Relaxed structures: RbKNaSb

In RbKNaSb, one Sb atom in 8 was replaced by As or Bi. All runs used one cell of 32 atoms, in which the atoms and the lattice relaxed.

RbKNaSb (P-3m1), relaxed in r2SCAN+D4+SOC:
{"group": "P-3m1", "cell": {"a": 5.653, "c": 11.3}, "sites": [["K", "2d", "1/3", "2/3", 0.4164], ["Na", "2c", 0, 0, 0.2647], ["Rb", "2d", "1/3", "2/3", 0.0887], ["Sb", "2d", "1/3", "2/3", 0.7406]]}

As substituting for Sb in RbKNaSb (P-3m1), 1 in 8, relaxed in HSE06:
{"group": "P3m1", "cell": {"a": 11.279, "c": 11.352}, "sites": [["As", "1c", "2/3", "1/3", 0.7386], ["K", "1a", 0, 0, 0.5853], ["K", "1c", "2/3", "1/3", 0.423], ["K", "3d", 0.1665, 0.3331, 0.4168], ["K", "3d", 0.5014, 0.0028, 0.5842], ["Na", "1b", "1/3", "2/3", 0.2659], ["Na", "1b", "1/3", "2/3", 0.7375], ["Na", "3d", 0.333, 0.1665, 0.265], ["Na", "3d", 0.3429, 0.1714, 0.7338], ["Rb", "1a", 0, 0, 0.9088], ["Rb", "1c", "2/3", "1/3", 0.0917], ["Rb", "3d", 0.1675, 0.335, 0.0891], ["Rb", "3d", 0.5042, 0.0084, 0.9073], ["Sb", "1a", 0, 0, 0.259], ["Sb", "3d", 0.1667, 0.3335, 0.741], ["Sb", "3d", 0.5004, 0.0009, 0.2597]]}

As substituting for Sb in RbKNaSb (P-3m1), 1 in 8, relaxed in PBEsol:
{"group": "P3m1", "cell": {"a": 11.186, "c": 11.163}, "sites": [["As", "1c", "2/3", "1/3", 0.74], ["K", "1a", 0, 0, 0.585], ["K", "1c", "2/3", "1/3", 0.4232], ["K", "3d", 0.1665, 0.3331, 0.417], ["K", "3d", 0.5015, 0.0029, 0.584], ["Na", "1b", "1/3", "2/3", 0.2653], ["Na", "1b", "1/3", "2/3", 0.7377], ["Na", "3d", 0.3332, 0.1666, 0.2644], ["Na", "3d", 0.3426, 0.1713, 0.7345], ["Rb", "1a", 0, 0, 0.9101], ["Rb", "1c", "2/3", "1/3", 0.0895], ["Rb", "3d", 0.1674, 0.3349, 0.088], ["Rb", "3d", 0.504, 0.0079, 0.9086], ["Sb", "1a", 0, 0, 0.2583], ["Sb", "3d", 0.1667, 0.3334, 0.7417], ["Sb", "3d", 0.5004, 0.0009, 0.2588]]}

As substituting for Sb in RbKNaSb (P-3m1), 1 in 8, relaxed in r2SCAN:
{"group": "P3m1", "cell": {"a": 11.266, "c": 11.297}, "sites": [["As", "1c", "2/3", "1/3", 0.7389], ["K", "1a", 0, 0, 0.5857], ["K", "1c", "2/3", "1/3", 0.4226], ["K", "3d", 0.1666, 0.3332, 0.4165], ["K", "3d", 0.5018, 0.0036, 0.5847], ["Na", "1b", "1/3", "2/3", 0.2656], ["Na", "1b", "1/3", "2/3", 0.7372], ["Na", "3d", 0.3332, 0.1666, 0.2646], ["Na", "3d", 0.3429, 0.1715, 0.7343], ["Rb", "1a", 0, 0, 0.9102], ["Rb", "1c", "2/3", "1/3", 0.089], ["Rb", "3d", 0.1675, 0.3349, 0.0878], ["Rb", "3d", 0.5041, 0.0082, 0.9087], ["Sb", "1a", 0, 0, 0.2592], ["Sb", "3d", 0.1668, 0.3335, 0.7408], ["Sb", "3d", 0.5005, 0.001, 0.2597]]}

As substituting for Sb in RbKNaSb (P-3m1), 1 in 8, relaxed in r2SCAN+D4+SOC:
{"group": "P3m1", "cell": {"a": 11.236, "c": 11.25}, "sites": [["As", "1c", "2/3", "1/3", 0.739], ["K", "1a", 0, 0, 0.5855], ["K", "1c", "2/3", "1/3", 0.4227], ["K", "3d", 0.1666, 0.3333, 0.4166], ["K", "3d", 0.5019, 0.0038, 0.5847], ["Na", "1b", "1/3", "2/3", 0.2655], ["Na", "1b", "1/3", "2/3", 0.7371], ["Na", "3d", 0.3332, 0.1666, 0.2647], ["Na", "3d", 0.343, 0.1715, 0.7344], ["Rb", "1a", 0, 0, 0.9107], ["Rb", "1c", "2/3", "1/3", 0.088], ["Rb", "3d", 0.1674, 0.3348, 0.0873], ["Rb", "3d", 0.504, 0.008, 0.9092], ["Sb", "1a", 0, 0, 0.2592], ["Sb", "3d", 0.1668, 0.3335, 0.7408], ["Sb", "3d", 0.5005, 0.001, 0.2597]]}

Bi substituting for Sb in RbKNaSb (P-3m1), 1 in 8, relaxed in HSE06:
{"group": "P3m1", "cell": {"a": 11.375, "c": 11.418}, "sites": [["Bi", "1c", "2/3", "1/3", 0.7415], ["K", "1a", 0, 0, 0.5826], ["K", "1c", "2/3", "1/3", 0.4151], ["K", "3d", 0.0018, 0.5009, 0.5828], ["K", "3d", 0.1666, 0.3332, 0.4165], ["Na", "1b", "1/3", "2/3", 0.2647], ["Na", "1b", "1/3", "2/3", 0.7347], ["Na", "3d", 0.33, 0.165, 0.7351], ["Na", "3d", 0.3334, 0.1667, 0.2651], ["Rb", "1a", 0, 0, 0.9097], ["Rb", "1c", "2/3", "1/3", 0.0914], ["Rb", "3d", 0.0024, 0.5012, 0.9101], ["Rb", "3d", 0.1664, 0.3328, 0.091], ["Sb", "1a", 0, 0, 0.2593], ["Sb", "3d", 0.0004, 0.5002, 0.2592], ["Sb", "3d", 0.1667, 0.3334, 0.7406]]}

Bi substituting for Sb in RbKNaSb (P-3m1), 1 in 8, relaxed in PBEsol:
{"group": "P3m1", "cell": {"a": 11.278, "c": 11.237}, "sites": [["Bi", "1c", "2/3", "1/3", 0.7421], ["K", "1a", 0, 0, 0.5824], ["K", "1c", "2/3", "1/3", 0.4152], ["K", "3d", 0.0019, 0.5009, 0.5826], ["K", "3d", 0.1666, 0.3332, 0.4167], ["Na", "1b", "1/3", "2/3", 0.2642], ["Na", "1b", "1/3", "2/3", 0.7352], ["Na", "3d", 0.33, 0.165, 0.7355], ["Na", "3d", 0.3334, 0.1667, 0.2646], ["Rb", "1a", 0, 0, 0.9107], ["Rb", "1c", "2/3", "1/3", 0.0905], ["Rb", "3d", 0.0025, 0.5012, 0.9112], ["Rb", "3d", 0.1664, 0.3328, 0.0899], ["Sb", "1a", 0, 0, 0.2586], ["Sb", "3d", 0.0004, 0.5002, 0.2585], ["Sb", "3d", 0.1667, 0.3334, 0.7413]]}

Bi substituting for Sb in RbKNaSb (P-3m1), 1 in 8, relaxed in r2SCAN:
{"group": "P3m1", "cell": {"a": 11.363, "c": 11.368}, "sites": [["Bi", "1a", 0, 0, 0.7412], ["K", "1a", 0, 0, 0.4146], ["K", "1b", "1/3", "2/3", 0.583], ["K", "3d", 0.0001, 0.5, 0.4161], ["K", "3d", 0.3352, 0.1676, 0.5832], ["Na", "1c", "2/3", "1/3", 0.2645], ["Na", "1c", "2/3", "1/3", 0.7351], ["Na", "3d", 0.1666, 0.3333, 0.2648], ["Na", "3d", 0.1683, 0.3366, 0.7353], ["Rb", "1a", 0, 0, 0.0903], ["Rb", "1b", "1/3", "2/3", 0.9111], ["Rb", "3d", 0.0005, 0.5002, 0.0895], ["Rb", "3d", 0.3357, 0.1678, 0.9115], ["Sb", "1b", "1/3", "2/3", 0.2594], ["Sb", "3d", 0.3337, 0.1669, 0.2594], ["Sb", "3d", 0.5, 0, 0.7404]]}

Bi substituting for Sb in RbKNaSb (P-3m1), 1 in 8, relaxed in r2SCAN+D4+SOC:
{"group": "P3m1", "cell": {"a": 11.333, "c": 11.321}, "sites": [["Bi", "1a", 0, 0, 0.7412], ["K", "1a", 0, 0, 0.4148], ["K", "1b", "1/3", "2/3", 0.5829], ["K", "3d", 0.0002, 0.5001, 0.4161], ["K", "3d", 0.3353, 0.1677, 0.583], ["Na", "1c", "2/3", "1/3", 0.2644], ["Na", "1c", "2/3", "1/3", 0.7352], ["Na", "3d", 0.1666, 0.3333, 0.2648], ["Na", "3d", 0.1684, 0.3368, 0.7354], ["Rb", "1a", 0, 0, 0.0899], ["Rb", "1b", "1/3", "2/3", 0.9117], ["Rb", "3d", 0.0005, 0.5003, 0.089], ["Rb", "3d", 0.3356, 0.1678, 0.9121], ["Sb", "1b", "1/3", "2/3", 0.2594], ["Sb", "3d", 0.3338, 0.1669, 0.2593], ["Sb", "3d", 0.5, 0.0001, 0.7405]]}
